Lu2AlSn3O6 (C2/m)

This crystal was derived from ScSnO2 (R-3m) by replacing 66.7% of the Sc by Lu in an ordered pattern, then replacing Sc by Al.

Method
PBEsol: plane-wave DFT (our DFT code), gave the structure
MACE-MPA-0: machine-learned potential, relaxed for itself

Computing times, on virtual CPUs of a shared AMD EPYC server
Method | k-points | One run
PBEsol (our DFT code) | 7×7×5 | 84 s on 1 CPU
MS-PBEl (VASP) | 7×7×5 | not given
r2SCAN (our DFT code) | 7×7×5 | 72 s on 1 CPU
HISS (our DFT code) | 7×7×5 | 66 s on 8 CPUs
HSE06 (our DFT code) | 7×7×5 | 74 s on 8 CPUs
MACE-MPA-0 | n/a | under 1 s on 1 CPU
One run is the wall time to compute the 12-atom cell from scratch, at fixed geometry with those k-points, plus any analysis of its bands, orbitals and charges, which differs between methods.

The density of states is a broadened average over interpolated bands, and can be 20% or more from the value at the Fermi level itself.

Structure
data_Lu2AlSn3O6
_symmetry_space_group_name_H-M 'C2/m'
_symmetry_Int_Tables_number 12
_cell_length_a 5.575
_cell_length_b 9.655
_cell_length_c 6.91
_cell_angle_alpha 90
_cell_angle_beta 105.76
_cell_angle_gamma 90
loop_
_atom_site_label
_atom_site_fract_x
_atom_site_fract_y
_atom_site_fract_z
O1 0.4025 0.3503 0.155
O2 0.3522 0 0.1554
Lu1 0 0.3333 0
Al1 0 0 0
Sn1 0 0.1602 0.5
Sn2 0 0.5 0.5

Properties
Property | PBEsol | MACE-MPA-0
Formation energy (eV/atom) | −2.336 | −2.481
Volume per atom (Å³) | 14.92 | 15.14
Bulk modulus (GPa) | 124 | 112
Density of states within 0.4 eV of E_F (states/eV per atom) | 0.13 | n/a
Shear modulus (GPa) | 52 | 51
Debye temperature from elasticity (K) | 352 | 348
Highest phonon at Γ (cm⁻¹) | 579 | 486

It has no band gap in PBEsol, and the states at the Fermi level are mainly Sn p and Sn s. It has none in HISS or HSE06 either.

Stability
At 0 K, PBEsol finds no imaginary vibration at the zone centre.